Orthorhombic Au9Li2Cu from first principles

Au9Li2Cu was derived from Au3Cu (Pmmm) by replacing 66.7% of the Cu by Ag in an ordered pattern, then replacing Ag by Li.

How was it computed?
Our DFT code relaxed the cell in r2SCAN, with our DFT code's soft PAW datasets, plane waves to 500 eV, Gaussian smearing of 0.1 eV. That geometry also served for the hybrid HSE06 (our DFT code). A copy was also relaxed with PBEsol (our DFT code) and the machine-learned potential SevenNet-l3i5.

Computing times, on virtual CPUs of a shared AMD EPYC server
Method | k-points | One run
r2SCAN (our DFT code) | 9×9×4 | 3.2 min on 1 CPU
r2SCAN (VASP) | 9×9×4 | not given
PBEsol (our DFT code) | 9×9×4 | 1.9 min on 1 CPU
r2SCAN+rVV10 (our DFT code) | 9×9×4 | 61 s on 2 CPUs
HSE06 (our DFT code) | 9×9×4 | 76 s on 16 CPUs
SevenNet-l3i5 | n/a | under 1 s on 1 CPU
One run is the wall time to compute the 12-atom cell from scratch, at fixed geometry with those k-points, plus any analysis of its bands, orbitals and charges, which differs between methods.

HSE06 tends to make a metal's bands too wide and its moments too large, so a GGA is often nearer to measurement. The density of states is a broadened average over interpolated bands, and can be 20% or more from the value at the Fermi level itself.

Where are the atoms?
Orthorhombic, Cmmm (No. 65), with a = 4.000 Å, b = 12.050 Å, c = 8.031 Å
Li 4i (0, 0.3367, 0)
Cu 2a (0, 0, 0)
Au 4j (0, 0.3327, 1/2), 2d (0, 0, 1/2), 8n (0, 0.1670, 0.225), 4l (0, 1/2, 0.227)

What does the calculation predict?
Property | Method and value
Formation energy (eV/atom) | r2SCAN gives −0.200, PBEsol gives −0.189, SevenNet-l3i5 gives −0.198
Volume per atom (Å³) | r2SCAN gives 16.13, PBEsol gives 15.67, SevenNet-l3i5 gives 16.67
Bulk modulus (GPa) | PBEsol gives 131
Density of states within 0.4 eV of E_F (states/eV per atom) | r2SCAN gives 0.26, HSE06 gives 0.22, PBEsol gives 0.27
Shear modulus (GPa) | PBEsol gives 30
Debye temperature from elasticity (K) | PBEsol gives 183
Highest phonon at Γ (cm⁻¹) | PBEsol gives 409, SevenNet-l3i5 gives 419

It has no band gap in r2SCAN, and the states at the Fermi level are mainly Au s and Au d. It has none in HSE06 either.

What is known of its stability?
At 0 K, PBEsol finds no imaginary vibration at the zone centre.